RbK2LaBr6 (R3)

RbK2LaBr6 was built from RbK2LaI6 (R3) by replacing I by Br.

The geometry is from r2SCAN (our DFT code, 500 eV cutoff) under symmetry constraints. Single-point runs followed with the hybrid HSE06 (our DFT code). Values from PBEsol (our DFT code) and the machine-learned potential MACE-MPA-0 follow a separate relaxation.

Computing times, on virtual CPUs of a shared AMD EPYC server
Method | k-points | One run
r2SCAN (our DFT code) | 4×4×4 | 46 s on 1 CPU
PBEsol (our DFT code) | 4×4×4 | 31 s on 1 CPU
rSCAN (GPAW) | 4×4×4 | not given
MS0 (VASP) | 4×4×4 | not given
M05 (VASP) | 2×2×2 | not given
HSE06 (our DFT code) | 2×2×2 | 45 s on 1 CPU
HSE06+BSE (VASP) | 3×3×3 | not given
MACE-MPA-0 | n/a | under 1 s on 1 CPU
One run is the wall time to compute the 10-atom cell from scratch, at fixed geometry with those k-points, plus any analysis of its bands, orbitals and charges, which differs between methods. The time of a method with +BSE in its name includes its semilocal bands and screening, but not the run whose gap it borrows.

The formation energy's elemental references include the Br2 molecule.

The crystal is trigonal (R3). Its primitive cell in fractional coordinates:
a, b, c = 8.574, 8.574, 8.574 Å; α, β, γ = 57.26°, 57.26°, 57.26°
K 0.7986 0.7986 0.7986
K 0.2873 0.2873 0.2873
Rb 0.0031 0.0031 0.0031
Br 0.2373 0.599 0.8516
Br 0.599 0.8516 0.2373
Br 0.8516 0.2373 0.599
Br 0.4107 0.1225 0.6773
Br 0.1225 0.6773 0.4107
Br 0.6773 0.4107 0.1225
La 0.4917 0.4917 0.4917

Rb has 6 Br at 3.36 to 3.50 Å; K has 6 Br at 3.24 to 3.38 Å; La has 6 Br at 2.96 Å.

Property | r2SCAN | HSE06 | PBEsol | MACE-MPA-0
Band gap (eV) | 4.57 | 5.86 | 4.18 | n/a
Formation energy (eV/atom) | −2.217 | n/a | −1.975 | −2.034
Volume per atom (Å³) | 41.76 | n/a | 40.54 | 43.62
Mean static permittivity | 5.2 | n/a | 5.7 | n/a
Bulk modulus (GPa) | n/a | n/a | 12 | 12
Long-wavelength refractive index | 1.60 | n/a | 1.65 | n/a
Shear modulus (GPa) | n/a | n/a | 4 | 4
Debye temperature from elasticity (K) | n/a | n/a | 104 | 108

In r2SCAN the gap is direct; the valence edge is mainly Br p; the conduction edge is mainly La f.

At 0 K, r2SCAN finds no imaginary vibration at the zone centre.